Relaxed structures: MnCo2Zn4

In MnCo2Zn4, every Co atom was replaced by Fe or Ni. Each began in the structure of MnCo2Zn4, and the atoms and the lattice relaxed within its symmetry.

MnCo2Zn4 (R-3m), spin-polarized, relaxed in PBEsol (our DFT code):
{"group": "R-3m", "cell": {"a": 4.06, "c": 17.862}, "sites": [["Co", "6c", 0, 0, 0.2832], ["Mn", "3a", 0, 0, 0], ["Zn", "6c", 0, 0, 0.1404], ["Zn", "6c", 0, 0, 0.4178]]}

MnCo2Zn4 (R-3m), spin-polarized, relaxed in GAM (VASP):
{"group": "R-3m", "cell": {"a": 4.212, "c": 18.472}, "sites": [["Co", "6c", 0, 0, 0.2833], ["Mn", "3a", 0, 0, 0], ["Zn", "6c", 0, 0, 0.1421], ["Zn", "6c", 0, 0, 0.4202]]}

MnCo2Zn4 (R-3m), spin-polarized, relaxed in r2SCAN+rVV10 (our DFT code):
{"group": "R-3m", "cell": {"a": 4.121, "c": 18.091}, "sites": [["Co", "6c", 0, 0, 0.2809], ["Mn", "3a", 0, 0, 0], ["Zn", "6c", 0, 0, 0.1417], ["Zn", "6c", 0, 0, 0.4165]]}

MnCo2Zn4 (R-3m), spin-polarized, relaxed in HSE06 (our DFT code) (doubtful):
{"group": "R-3m", "cell": {"a": 4.277, "c": 18.686}, "sites": [["Co", "6c", 0, 0, 0.2792], ["Mn", "3a", 0, 0, 0], ["Zn", "6c", 0, 0, 0.1424], ["Zn", "6c", 0, 0, 0.4159]]}

MnFe2Zn4 (R-3m), spin-polarized, relaxed in PBEsol (our DFT code) (doubtful: two programs disagree under PBEsol):
{"group": "R-3m", "cell": {"a": 4.073, "c": 17.965}, "sites": [["Fe", "6c", 0, 0, 0.2884], ["Mn", "3a", 0, 0, 0], ["Zn", "6c", 0, 0, 0.1412], ["Zn", "6c", 0, 0, 0.4224]]}

MnFe2Zn4 (R-3m), spin-polarized, relaxed in GAM (VASP):
{"group": "R-3m", "cell": {"a": 4.293, "c": 18.806}, "sites": [["Fe", "6c", 0, 0, 0.2896], ["Mn", "3a", 0, 0, 0], ["Zn", "6c", 0, 0, 0.1428], ["Zn", "6c", 0, 0, 0.4249]]}

MnNi2Zn4 (R-3m), spin-polarized, relaxed in PBEsol (our DFT code):
{"group": "R-3m", "cell": {"a": 4.094, "c": 18.246}, "sites": [["Mn", "3a", 0, 0, 0], ["Ni", "6c", 0, 0, 0.2734], ["Zn", "6c", 0, 0, 0.138], ["Zn", "6c", 0, 0, 0.4089]]}

MnNi2Zn4 (R-3m), spin-polarized, relaxed in GAM (VASP):
{"group": "R-3m", "cell": {"a": 4.244, "c": 18.443}, "sites": [["Mn", "3a", 0, 0, 0], ["Ni", "6c", 0, 0, 0.2827], ["Zn", "6c", 0, 0, 0.1431], ["Zn", "6c", 0, 0, 0.4205]]}

MnNi2Zn4 (R-3m), spin-polarized, relaxed in r2SCAN+rVV10 (our DFT code):
{"group": "R-3m", "cell": {"a": 4.115, "c": 18.07}, "sites": [["Mn", "3a", 0, 0, 0], ["Ni", "6c", 0, 0, 0.2795], ["Zn", "6c", 0, 0, 0.1415], ["Zn", "6c", 0, 0, 0.416]]}

MnNi2Zn4 (R-3m), spin-polarized, relaxed in HSE06 (our DFT code) (doubtful):
{"group": "R-3m", "cell": {"a": 4.202, "c": 18.374}, "sites": [["Mn", "3a", 0, 0, 0], ["Ni", "6c", 0, 0, 0.2827], ["Zn", "6c", 0, 0, 0.143], ["Zn", "6c", 0, 0, 0.4177]]}
